Rb4AuI2Cl (Imma)

This crystal was derived from Rb4AuI2Cl (P2/m) by rearranging the I and Au atoms into a pattern of space group Imma.

Structure relaxed by HSE06 in the program VASP. Relaxed separately: r2SCAN (VASP), the machine-learned potential PET-OMat-S and PBEsol (VASP).

Computing times, on virtual CPUs of a shared Intel Xeon server
Method | k-points | One run
HSE06 (VASP) | 2×2×2 | 8.9 min on 16 CPUs
PBEsol (VASP) | 4×4×4 | 3.1 min on 8 CPUs
r2SCAN (VASP) | 4×4×4 | 5.2 min on 16 CPUs
PET-OMat-S | n/a | under 1 s on 1 CPU
One run is the wall time to compute the 16-atom cell from scratch, at fixed geometry with those k-points, plus any analysis of its bands, orbitals and charges, which differs between methods. Semilocal runs correct the energies, forces and stresses of HSE06 (VASP) for a coarse k-mesh, and a single run's time leaves them out.

Spin-orbit coupling is left out of the properties listed below, though the crystal holds I. The formation energy's elemental references include the I2 molecule. The HSE06 k-mesh is coarse, which can put its gap about 0.05 eV off.

The crystal is orthorhombic (Imma). Its primitive cell in extended XYZ format, in Å:
16
Lattice="0 -10.1427 0 8.8087 -5.0714 0.0112 -2.9267 5.0714 8.3083" pbc="T T T"
Cl -1.463 2.536 4.154
Cl -1.463 -2.536 4.154
Rb -0.102 0 6.079
Rb -0.094 -5.071 6.091
Rb 5.984 -10.143 2.24
Rb 5.976 -5.071 2.228
Rb 1.354 -7.607 2.162
Rb 1.354 -2.536 2.162
Rb 4.528 -7.607 6.157
Rb 4.528 -2.536 6.157
I 4.404 -7.607 0.006
I 4.404 -2.536 0.006
I 2.941 0 4.16
I 0 -5.071 0
Au 2.941 -5.071 4.16
Au 0 0 0

At 0 K, PET-OMat-S finds no imaginary vibration at the zone centre.

Property | HSE06 | r2SCAN | PET-OMat-S | PBEsol
Band gap (eV) | 3.95 | 3.79 | n/a | 3.42
Formation energy (eV/atom) | −1.399 | −1.524 | −1.382 | −1.310
Volume per atom (Å³) | 46.41 | 44.98 | 47.04 | 43.26
Bulk modulus (GPa) | n/a | n/a | 9 | n/a
Harmonic-mean hole mass (m_e) | n/a | 3.72 | n/a | 3.23

In HSE06 the gap is indirect; the valence edge is mainly Au s; the conduction edge is mainly Au p and Rb s.